Crystal record: C32H40N2Te2 (P-1)

This crystal was built from C32H40N2S2 (P-1) by replacing S by Te.

Our DFT code relaxed the cell in r2SCAN+D3(BJ), with our DFT code's soft PAW datasets, plane waves to 500 eV, Gaussian smearing of 0.02 eV. That geometry also served for the hybrid HSE06+D3(BJ) (VASP).

Computing times, on virtual CPUs of a shared Intel Xeon server
Method | k-points | One run
r2SCAN+D3(BJ) (our DFT code) | 4×2×2 | 3.2 min on 2 CPUs
MS-PBEl (VASP) | 4×2×2 | not given
r2SCANh (VASP) | 2×1×1 | not given
HSE06+D3(BJ) (VASP) | 2×1×1 | not given
One run is the wall time to compute the 76-atom cell from scratch, at fixed geometry with those k-points, plus any analysis of its bands, orbitals and charges, which differs between methods.

Spin-orbit coupling is left out of the properties listed below, though the crystal holds Te. The formation energy's elemental references include diamond-cubic C.

The crystal is triclinic (P-1). Its primitive cell in POSCAR format:
C32H40N2Te2
1.0
5.8008 -0.1988 -0.0681
0.8792 10.9625 -0.5055
0.5326 4.5142 10.7847
H C N Te
40 32 2 2
Direct
0.3376 0.6071 0.021
0.6624 0.3929 0.979
0.5172 0.4933 0.2258
0.4828 0.5067 0.7742
0.6355 0.3446 0.422
0.3645 0.6554 0.578
0.7114 0.1785 0.6238
0.2886 0.8215 0.3762
0.0877 0.0029 0.586
0.9123 0.9971 0.414
0.4416 0.8774 0.728
0.5584 0.1226 0.272
0.2654 0.9668 0.7945
0.7346 0.0332 0.2055
0.7905 0.9654 0.7808
0.2095 0.0346 0.2192
0.622 0.0655 0.8415
0.378 0.9345 0.1585
0.6116 0.7703 0.9287
0.3884 0.2297 0.0713
0.4472 0.8699 0.9911
0.5528 0.1301 0.0089
0.973 0.8448 0.9888
0.027 0.1552 0.0112
0.812 0.9452 0.0513
0.188 0.0548 0.9487
0.6256 0.7488 0.1974
0.3744 0.2512 0.8026
0.7918 0.6507 0.1337
0.2082 0.3493 0.8663
0.1515 0.7256 0.1958
0.8485 0.2744 0.8042
0.9861 0.825 0.258
0.0139 0.175 0.742
0.8074 0.6292 0.4069
0.1926 0.3708 0.5931
0.1096 0.6155 0.4207
0.8904 0.3845 0.5793
0.971 0.529 0.343
0.029 0.471 0.657
0.0627 0.4748 0.0554
0.9373 0.5252 0.9446
0.2607 0.5219 0.0851
0.7393 0.4781 0.9149
0.363 0.4576 0.1999
0.637 0.5424 0.8001
0.2599 0.3497 0.2766
0.7401 0.6503 0.7234
0.32 0.2612 0.3964
0.68 0.7388 0.6036
0.5167 0.2679 0.4607
0.4833 0.7321 0.5393
0.5584 0.1743 0.5742
0.4416 0.8257 0.4258
0.4041 0.0764 0.6232
0.5959 0.9236 0.3768
0.2124 0.0782 0.5522
0.7876 0.9218 0.4478
0.428 0.9698 0.7442
0.572 0.0302 0.2558
0.6255 0.9731 0.8257
0.3745 0.0269 0.1743
0.6125 0.8617 0.9466
0.3875 0.1383 0.0534
0.8082 0.8541 0.0333
0.1918 0.1459 0.9667
0.7913 0.7413 0.1528
0.2087 0.2587 0.8472
0.9864 0.7337 0.2402
0.0136 0.2663 0.7598
0.9677 0.6209 0.3593
0.0323 0.3791 0.6407
0.1702 0.1657 0.4437
0.8298 0.8343 0.5563
0.964 0.3124 0.2015
0.036 0.6876 0.7985

At 0 K, rVV10 in our DFT code finds no imaginary vibration at the zone centre.

Band gap (eV): r2SCAN+D3(BJ) gives 1.66, HSE06+D3(BJ) gives 2.15
Formation energy (eV/atom): r2SCAN+D3(BJ) gives −0.086
Volume per atom (Å³): r2SCAN+D3(BJ) gives 9.23
Bulk modulus (GPa): r2SCAN+D3(BJ) gives 13

In r2SCAN+D3(BJ) the gap is direct; the valence edge is mainly C p; the conduction edge is mainly C p. mBJ in the program VASP has no result, as it failed a test of convergence. The machine-learned potential MACE-MPA-0+D3(BJ) has no result, as it relaxes the crystal to another structure.